Relaxed structures: LuSF

Shear strain was applied to LuSF between [0001] and [11-20]. The strain is the decrease of the right angle between them, in hundredths of a radian. Only the atoms relaxed in the strained cells.

LuSF (R-3m), relaxed in r2SCAN:
{"group": "R-3m", "cell": {"a": 3.913, "c": 24.84}, "sites": [["F", "6c", 0, 0, 0.1811], ["Lu", "3a", 0, 0, 0], ["Lu", "3b", 0, 0, 0.5], ["S", "6c", 0, 0, 0.3912]]}

LuSF (R-3m), relaxed in r2SCAN+D3(BJ)-ATM:
{"group": "R-3m", "cell": {"a": 3.9, "c": 24.775}, "sites": [["F", "6c", 0, 0, 0.1814], ["Lu", "3a", 0, 0, 0], ["Lu", "3b", 0, 0, 0.5], ["S", "6c", 0, 0, 0.3913]]}

LuSF (R-3m), +1.12% shear strain between [0001] and [11-20], relaxed in r2SCAN:
{"group": "P-1", "cell": {"a": 3.913, "b": 3.913, "c": 8.562, "alpha": 89.69, "beta": 77.11, "gamma": 60.0}, "sites": [["F", "2i", 0.3613, 0.8197, 0.4569], ["Lu", "1a", 0, 0, 0], ["Lu", "1g", 0, 0.5, 0.5], ["S", "2i", 0.2206, 0.3882, 0.1737]]}

LuSF (R-3m), +1.12% shear strain between [0001] and [11-20], relaxed in PBEsol:
{"group": "P-1", "cell": {"a": 3.883, "b": 3.883, "c": 8.514, "alpha": 89.69, "beta": 77.14, "gamma": 60.0}, "sites": [["F", "2i", 0.3636, 0.8186, 0.4533], ["Lu", "1a", 0, 0, 0], ["Lu", "1g", 0, 0.5, 0.5], ["S", "2i", 0.2208, 0.388, 0.1736]]}

LuSF (R-3m), +1.12% shear strain between [0001] and [11-20], relaxed in r2SCAN+D3(BJ)-ATM:
{"group": "P-1", "cell": {"a": 3.9, "b": 3.9, "c": 8.539, "alpha": 89.69, "beta": 77.12, "gamma": 60.0}, "sites": [["F", "2i", 0.362, 0.8194, 0.4557], ["Lu", "1a", 0, 0, 0], ["Lu", "1g", 0, 0.5, 0.5], ["S", "2i", 0.2205, 0.3882, 0.174]]}

LuSF (R-3m), +2.25% shear strain between [0001] and [11-20], relaxed in r2SCAN:
{"group": "P-1", "cell": {"a": 3.913, "b": 3.913, "c": 8.541, "alpha": 89.38, "beta": 77.4, "gamma": 60.0}, "sites": [["F", "2i", 0.3604, 0.8205, 0.457], ["Lu", "1a", 0, 0, 0], ["Lu", "1g", 0, 0.5, 0.5], ["S", "2i", 0.2237, 0.3851, 0.1738]]}

LuSF (R-3m), +2.25% shear strain between [0001] and [11-20], relaxed in PBEsol:
{"group": "P-1", "cell": {"a": 3.884, "b": 3.884, "c": 8.494, "alpha": 89.38, "beta": 77.43, "gamma": 60.0}, "sites": [["F", "2i", 0.3627, 0.8195, 0.4534], ["Lu", "1a", 0, 0, 0], ["Lu", "1g", 0, 0.5, 0.5], ["S", "2i", 0.224, 0.3849, 0.1736]]}

LuSF (R-3m), +2.25% shear strain between [0001] and [11-20], relaxed in r2SCAN+D3(BJ)-ATM:
{"group": "P-1", "cell": {"a": 3.9, "b": 3.9, "c": 8.518, "alpha": 89.38, "beta": 77.41, "gamma": 60.0}, "sites": [["F", "2i", 0.3612, 0.8202, 0.4558], ["Lu", "1a", 0, 0, 0], ["Lu", "1g", 0, 0.5, 0.5], ["S", "2i", 0.2237, 0.3851, 0.174]]}

LuSF (R-3m), +3.38% shear strain between [0001] and [11-20], relaxed in r2SCAN:
{"group": "P-1", "cell": {"a": 3.913, "b": 3.913, "c": 8.52, "alpha": 89.06, "beta": 77.69, "gamma": 60.01}, "sites": [["F", "2i", 0.3595, 0.8213, 0.4571], ["Lu", "1a", 0, 0, 0], ["Lu", "1g", 0, 0.5, 0.5], ["S", "2i", 0.2269, 0.382, 0.1738]]}

LuSF (R-3m), +3.38% shear strain between [0001] and [11-20], relaxed in PBEsol:
{"group": "P-1", "cell": {"a": 3.884, "b": 3.884, "c": 8.473, "alpha": 89.06, "beta": 77.72, "gamma": 60.01}, "sites": [["F", "2i", 0.3617, 0.8203, 0.4536], ["Lu", "1a", 0, 0, 0], ["Lu", "1g", 0, 0.5, 0.5], ["S", "2i", 0.2272, 0.3817, 0.1737]]}

LuSF (R-3m), +3.38% shear strain between [0001] and [11-20], relaxed in r2SCAN+D3(BJ)-ATM:
{"group": "P-1", "cell": {"a": 3.9, "b": 3.9, "c": 8.497, "alpha": 89.06, "beta": 77.7, "gamma": 60.01}, "sites": [["F", "2i", 0.3602, 0.821, 0.456], ["Lu", "1a", 0, 0, 0], ["Lu", "1g", 0, 0.5, 0.5], ["S", "2i", 0.2268, 0.382, 0.174]]}
